Relaxed structures: CdIn2GeN4

In CdIn2GeN4, a fraction x of the In atoms was replaced by Ga. Every composition used one cell of 8 atoms with 2 of these sites, and the atoms and the lattice relaxed.

CdIn2GeN4 (I-42m), relaxed in PBEsol (VASP):
{"group": "I-42m", "cell": {"a": 4.951, "c": 9.304}, "sites": [["Cd", "2a", 0, 0, 0], ["Ge", "2b", 0, 0, 0.5], ["In", "4d", 0, 0.5, 0.25], ["N", "8i", 0.2168, 0.2168, 0.6179]]}

CdIn2GeN4 (I-42m), relaxed in vdW-DF2 (VASP):
{"group": "I-42m", "cell": {"a": 5.123, "c": 9.629}, "sites": [["Cd", "2a", 0, 0, 0], ["Ge", "2b", 0, 0, 0.5], ["In", "4d", 0, 0.5, 0.25], ["N", "8i", 0.2159, 0.2159, 0.6184]]}

CdIn2GeN4 (I-42m), relaxed in rSCAN (VASP):
{"group": "I-42m", "cell": {"a": 4.972, "c": 9.272}, "sites": [["Cd", "2a", 0, 0, 0], ["Ge", "2b", 0, 0, 0.5], ["In", "4d", 0, 0.5, 0.25], ["N", "8i", 0.2154, 0.2154, 0.6182]]}

CdIn2GeN4 (I-42m), relaxed in HSE06 (VASP):
{"group": "I-42m", "cell": {"a": 4.958, "c": 9.278}, "sites": [["Cd", "2a", 0, 0, 0], ["Ge", "2b", 0, 0, 0.5], ["In", "4d", 0, 0.5, 0.25], ["N", "8i", 0.2153, 0.2153, 0.6183]]}

CdIn2GeN4 (I-42m), relaxed in HSEsol (VASP):
{"group": "I-42m", "cell": {"a": 4.917, "c": 9.216}, "sites": [["Cd", "2a", 0, 0, 0], ["Ge", "2b", 0, 0, 0.5], ["In", "4d", 0, 0.5, 0.25], ["N", "8i", 0.2159, 0.2159, 0.6182]]}

CdIn2GeN4 (I-42m), relaxed in BLYP+D3 (SIESTA):
{"group": "I-42m", "cell": {"a": 5.068, "c": 9.542}, "sites": [["Cd", "2a", 0, 0, 0], ["Ge", "2b", 0, 0, 0.5], ["In", "4d", 0, 0.5, 0.25], ["N", "8i", 0.218, 0.218, 0.618]]}

CdInGaGeN4 (I-4), relaxed in PBEsol (VASP):
{"group": "I-4", "cell": {"a": 4.83, "c": 9.014}, "sites": [["Cd", "2a", 0, 0, 0], ["Ga", "2d", 0, 0.5, 0.75], ["Ge", "2b", 0, 0, 0.5], ["In", "2c", 0, 0.5, 0.25], ["N", "8g", 0.1991, 0.2355, 0.6254]]}

CdInGaGeN4 (I-4), relaxed in vdW-DF2 (VASP):
{"group": "I-4", "cell": {"a": 4.995, "c": 9.335}, "sites": [["Cd", "2a", 0, 0, 0], ["Ga", "2d", 0, 0.5, 0.75], ["Ge", "2b", 0, 0, 0.5], ["In", "2c", 0, 0.5, 0.25], ["N", "8g", 0.199, 0.2345, 0.6255]]}

CdInGaGeN4 (I-4), relaxed in rSCAN (VASP):
{"group": "I-4", "cell": {"a": 4.848, "c": 8.989}, "sites": [["Cd", "2a", 0, 0, 0], ["Ga", "2d", 0, 0.5, 0.75], ["Ge", "2b", 0, 0, 0.5], ["In", "2c", 0, 0.5, 0.25], ["N", "8g", 0.1979, 0.2342, 0.6256]]}

CdInGaGeN4 (I-4), relaxed in HSEsol (VASP):
{"group": "I-4", "cell": {"a": 4.798, "c": 8.935}, "sites": [["Cd", "2a", 0, 0, 0], ["Ga", "2d", 0, 0.5, 0.75], ["Ge", "2b", 0, 0, 0.5], ["In", "2c", 0, 0.5, 0.25], ["N", "8g", 0.1988, 0.2343, 0.6255]]}

CdInGaGeN4 (I-4), relaxed in BLYP+D3 (SIESTA):
{"group": "I-4", "cell": {"a": 4.948, "c": 9.164}, "sites": [["Cd", "2a", 0, 0, 0], ["Ga", "2d", 0, 0.5, 0.75], ["Ge", "2b", 0, 0, 0.5], ["In", "2c", 0, 0.5, 0.25], ["N", "8g", 0.2001, 0.2367, 0.6256]]}

CdGa2GeN4 (I-42m), relaxed in PBEsol (VASP):
{"group": "I-42m", "cell": {"a": 4.679, "c": 8.895}, "sites": [["Cd", "2a", 0, 0, 0], ["Ga", "4d", 0, 0.5, 0.25], ["Ge", "2b", 0, 0, 0.5], ["N", "8i", 0.2186, 0.2186, 0.6327]]}

CdGa2GeN4 (I-42m), relaxed in vdW-DF2 (VASP):
{"group": "I-42m", "cell": {"a": 4.839, "c": 9.205}, "sites": [["Cd", "2a", 0, 0, 0], ["Ga", "4d", 0, 0.5, 0.25], ["Ge", "2b", 0, 0, 0.5], ["N", "8i", 0.2184, 0.2184, 0.6323]]}

CdGa2GeN4 (I-42m), relaxed in rSCAN (VASP):
{"group": "I-42m", "cell": {"a": 4.693, "c": 8.883}, "sites": [["Cd", "2a", 0, 0, 0], ["Ga", "4d", 0, 0.5, 0.25], ["Ge", "2b", 0, 0, 0.5], ["N", "8i", 0.2175, 0.2175, 0.6327]]}

CdGa2GeN4 (I-42m), relaxed in HSE06 (VASP):
{"group": "I-42m", "cell": {"a": 4.686, "c": 8.872}, "sites": [["Cd", "2a", 0, 0, 0], ["Ga", "4d", 0, 0.5, 0.25], ["Ge", "2b", 0, 0, 0.5], ["N", "8i", 0.2174, 0.2174, 0.6325]]}

CdGa2GeN4 (I-42m), relaxed in BLYP+D3 (SIESTA):
{"group": "I-42m", "cell": {"a": 4.786, "c": 9.014}, "sites": [["Cd", "2a", 0, 0, 0], ["Ga", "4d", 0, 0.5, 0.25], ["Ge", "2b", 0, 0, 0.5], ["N", "8i", 0.2198, 0.2198, 0.6329]]}
